Relaxed structures: PtCrO2

A uniaxial stress strained PtCrO2 along [001]. Positive strain is tensile. Indices refer to the conventional cell of the ordered crystal (C2/m). The atoms and the rest of the lattice relaxed, so that the only stress is the imposed one.

PtCrO2 (C2/m), +1.2% uniaxial strain along [001], spin-polarized, relaxed in PBEsol (VASP):
{"group": "C2/m", "cell": {"a": 4.811, "b": 2.9, "c": 6.379, "beta": 104.48}, "sites": [["Cr", "2d", 0, 0.5, 0.5], ["O", "4i", 0.1019, 0, 0.3263], ["Pt", "2a", 0, 0, 0]]}

PtCrO2 (C2/m), +2.4% uniaxial strain along [001], spin-polarized, relaxed in PBEsol (VASP):
{"group": "C2/m", "cell": {"a": 4.805, "b": 2.885, "c": 6.454, "beta": 105.08}, "sites": [["Cr", "2d", 0, 0.5, 0.5], ["O", "4i", 0.0997, 0, 0.3254], ["Pt", "2a", 0, 0, 0]]}

PtCrO2 (C2/m), +3.6% uniaxial strain along [001], spin-polarized, relaxed in PBEsol (VASP):
{"group": "C2/m", "cell": {"a": 4.799, "b": 2.871, "c": 6.529, "beta": 105.62}, "sites": [["Cr", "2d", 0, 0.5, 0.5], ["O", "4i", 0.0978, 0, 0.3247], ["Pt", "2a", 0, 0, 0]]}

PtCrO2 (C2/m), +3.6% uniaxial strain along [001], other dimensions held, spin-polarized, relaxed in PBEsol (VASP):
{"group": "C2/m", "cell": {"a": 4.829, "b": 2.914, "c": 6.535, "beta": 104.33}, "sites": [["Cr", "2d", 0, 0.5, 0.5], ["O", "4i", 0.1016, 0, 0.3259], ["Pt", "2a", 0, 0, 0]]}
